Computed properties of Mg2GeS4 (I-42m)

This crystal was built from Mn2GeSe4 (I-42m) by replacing Se by S, then replacing Mn by Co, then replacing Co by Mg.

The geometry is from r2SCAN (our DFT code, 500 eV cutoff) under symmetry constraints. Single-point runs followed with the hybrid HSE06 (our DFT code). Values from PBEsol (GPAW) follow a separate relaxation.

Computing times, on virtual CPUs of a shared AMD EPYC server
Method | k-points | One run
r2SCAN (our DFT code) | 11×11×11 | 2.5 min on 1 CPU
r2SCAN (GPAW) | 11×11×11 | not given
PBEsol (GPAW) | 11×11×11 | not given
TM (VASP) | 11×11×11 | not given
r2SCAN+rVV10 (our DFT code) | 11×11×11 | 67 s on 1 CPU
HSE06 (our DFT code) | 10×10×10 | 54 s on 16 CPUs
One run is the wall time to compute the 7-atom cell from scratch, at fixed geometry with those k-points, plus any analysis of its bands, orbitals and charges, which differs between methods.

The cell's proportions changed by 28% as it relaxed. The formation energy's elemental references include the S8 molecule.

Property | r2SCAN | HSE06 | PBEsol
Band gap (eV) | 3.28 | 4.05 | 2.77
Formation energy (eV/atom) | −1.132 | n/a | −0.958
Volume per atom (Å³) | 24.07 | n/a | 23.64
Harmonic-mean electron mass (m_e) | 0.772 | 0.736 | n/a
Harmonic-mean hole mass (m_e) | 1.66 | n/a | n/a

In r2SCAN the gap is indirect; the valence edge is mainly S p; the conduction edge is mainly S p and Ge s. Local-orbital PBEsol in the program CP2K disagrees on the harmonic-mean electron mass, giving 0.312 m_e.

At 0 K, the machine-learned potential MACE-MPA-0 finds no imaginary vibration in a supercell of 56 atoms.

The crystal is tetragonal (I-42m). Its primitive cell in extended XYZ format, in Å:
7
Lattice="-2.9664 2.9664 4.7861 2.9664 -2.9664 4.7861 2.9664 2.9664 -4.7861" pbc="T T T"
Mg 2.966 0 2.393
Mg 0 2.966 2.393
Ge 0 0 0
S -1.617 1.617 5.911
S 1.617 1.617 3.661
S 1.617 -1.617 5.911
S 1.35 1.35 -1.125

Mg has 4 S at 2.46 Å; Ge has 4 S at 2.22 Å.